Computed properties of AuIrSe2 (R-3m)

AuIrSe2 was derived from AuIrS2 (R-3m) by replacing S by Se.

How was it computed?
HSE06: hybrid DFT (VASP), gave the structure
r2SCAN: meta-GGA DFT (VASP), relaxed for itself
PET-OMat-S: machine-learned potential, relaxed for itself
TPSSh: hybrid DFT (VASP), at the HSE06 geometry

Computing times, on virtual CPUs of a shared Intel Xeon server
Method | k-points | One run
HSE06 (VASP) | 6×6×6 | 10 min on 16 CPUs
r2SCAN (VASP) | 9×9×9 | 1.7 min on 1 CPU
TPSSh (VASP) | 5×5×5 | 3 min on 6 CPUs
PET-OMat-S | n/a | under 1 s on 1 CPU
One run is the wall time to compute the 4-atom cell from scratch, at fixed geometry with those k-points, plus any analysis of its bands, orbitals and charges, which differs between methods. Semilocal runs correct the energies, forces and stresses of HSE06 (VASP) for a coarse k-mesh, and a single run's time leaves them out.

The TPSSh k-mesh misses a band edge, which was reached by a step of 0.42 eV along the r2SCAN bands. Spin-orbit coupling is left out of the properties listed below, though the crystal holds Ir. TPSSh is a global hybrid on the meta-GGA TPSS.

Where are the atoms?
The crystal is trigonal, R-3m (No. 166, hexagonal axes), with a = 3.761 Å, c = 21.791 Å. Its sites are Se 6c (0, 0, 0.1113); Ir 3b (0, 0, 1/2); Au 3a (0, 0, 0). Ir has 6 Se at 2.48 Å.

What does the calculation predict?
Property | Method and value
Band gap (eV) | HSE06 gives 1.57, r2SCAN gives 0.83, TPSSh gives 1.35
Formation energy (eV/atom) | HSE06 gives −0.394, r2SCAN gives −0.282, PET-OMat-S gives −0.212
Volume per atom (Å³) | HSE06 gives 22.25, r2SCAN gives 22.29, PET-OMat-S gives 22.98
Bulk modulus (GPa) | PET-OMat-S gives 92
Harmonic-mean electron mass (m_e) | r2SCAN gives 0.304
Harmonic-mean hole mass (m_e) | r2SCAN gives 0.67
Shear modulus (GPa) | PET-OMat-S gives 28
Debye temperature from elasticity (K) | PET-OMat-S gives 200

In HSE06 the gap is indirect. Local-orbital LDA in the program SIESTA disagrees on the formation energy, giving 0.073 eV/atom.

What is known of its stability?
At 0 K, PBEsol in the program Quantum ESPRESSO finds no imaginary vibration at the zone centre, though PET-OMat-S finds a vibration that is very soft or unstable.